Relaxed structures: MoVS3Se

Sheets with different numbers of (100) layers were taken from layered MoVS3Se, stacked as in the bulk. Indices refer to the conventional cell of the ordered crystal (Cm). Each sheet stands free in vacuum, and its atoms and in-plane lattice relaxed.

MoVS3Se (Cm), relaxed in rVV10:
{"group": "Cm", "cell": {"a": 25.248, "b": 3.251, "c": 5.644, "beta": 102.25}, "sites": [["Mo", "2a", 0.1265, 0.5, 0.2886], ["Mo", "2a", 0.3765, 0.5, 0.2247], ["S", "2a", 0.0642, 0, 0.3976], ["S", "2a", 0.1849, 0.5, 0.9991], ["S", "2a", 0.1888, 0, 0.5148], ["S", "2a", 0.3153, 0.5, 0.5011], ["S", "2a", 0.4368, 0, 0.1023], ["S", "2a", 0.4374, 0.5, 0.6174], ["Se", "2a", 0.0585, 0.5, 0.8802], ["Se", "2a", 0.3076, 0, 0.9819], ["V", "2a", 0.1266, 0, 0.7799], ["V", "2a", 0.3767, 0, 0.7125]]}

MoVS3Se (Cm), relaxed in r2SCAN+D3(BJ)+SOC:
{"group": "Cm", "cell": {"a": 25.022, "b": 3.202, "c": 5.561, "beta": 102.36}, "sites": [["Mo", "2a", 0.1264, 0.5, 0.2894], ["Mo", "2a", 0.3765, 0.5, 0.2233], ["S", "2a", 0.0645, 0, 0.3989], ["S", "2a", 0.1848, 0.5, 0.0014], ["S", "2a", 0.1883, 0, 0.5171], ["S", "2a", 0.3155, 0.5, 0.4988], ["S", "2a", 0.4365, 0, 0.1011], ["S", "2a", 0.4371, 0.5, 0.6164], ["Se", "2a", 0.0591, 0.5, 0.8813], ["Se", "2a", 0.3084, 0, 0.9797], ["V", "2a", 0.1265, 0, 0.7825], ["V", "2a", 0.3765, 0, 0.7102]]}

A sheet of MoVS3Se (Cm), 1 layer, relaxed in r2SCAN+D3(BJ):
6
Lattice="5.5732 0 0 0 3.2079 0 0 0 16.2172" pbc="T T F"
Se 0.97 1.604 6.519
S 3.691 0 6.672
V 1.876 0 8.176
Mo 4.639 1.604 8.178
S 0.982 1.604 9.601
S 3.696 0 9.693

A sheet of MoVS3Se (Cm), 1 layer, relaxed in rVV10:
6
Lattice="5.645 0 0 0 3.2509 0 0 0 16.2172" pbc="T T F"
Se 0.981 1.625 6.489
S 3.739 0 6.65
V 1.907 0 8.18
Mo 4.693 1.625 8.181
S 0.994 1.625 9.619
S 3.745 0 9.721

A sheet of MoVS3Se (Cm), 1 layer, relaxed in r2SCAN+D3(BJ)+SOC:
6
Lattice="5.5734 0 0 0 3.2078 0 0 0 16.2172" pbc="T T F"
Se 0.97 1.604 6.518
S 3.691 0 6.672
V 1.877 0 8.176
Mo 4.639 1.604 8.178
S 0.982 1.604 9.602
S 3.697 0 9.694

A sheet of MoVS3Se (Cm), 2 layers, relaxed in r2SCAN+D3(BJ):
12
Lattice="5.5663 0 0 0 3.2044 0 0 0 22.3511" pbc="T T F"
Se 0.979 1.602 6.537
S 3.697 0 6.687
V 1.887 0 8.195
Mo 4.641 1.602 8.199
S 0.989 1.602 9.618
S 3.699 0 9.706
Se 1.738 0 12.662
S 4.45 1.602 12.84
V 3.607 0 14.326
Mo 0.743 1.602 14.323
S 1.746 0 15.797
S 4.449 1.602 15.818

A sheet of MoVS3Se (Cm), 2 layers, relaxed in rVV10:
12
Lattice="5.6435 0 0 0 3.2494 0 0 0 22.3511" pbc="T T F"
Se 0.975 1.625 6.479
S 3.732 0 6.637
V 1.904 0 8.17
Mo 4.685 1.625 8.173
S 0.986 1.625 9.609
S 3.736 0 9.706
Se 1.776 0 12.656
S 4.529 1.625 12.851
V 3.669 0 14.358
Mo 0.772 1.625 14.354
S 1.787 0 15.847
S 4.528 1.625 15.867

A sheet of MoVS3Se (Cm), 2 layers, relaxed in r2SCAN+D3(BJ)+SOC:
12
Lattice="5.566 0 0 0 3.2046 0 0 0 22.3511" pbc="T T F"
Se 0.977 1.602 6.536
S 3.695 0 6.686
V 1.886 0 8.195
Mo 4.639 1.602 8.199
S 0.987 1.602 9.618
S 3.697 0 9.707
Se 1.739 0 12.662
S 4.452 1.602 12.84
V 3.608 0 14.327
Mo 0.745 1.602 14.323
S 1.748 0 15.797
S 4.451 1.602 15.818
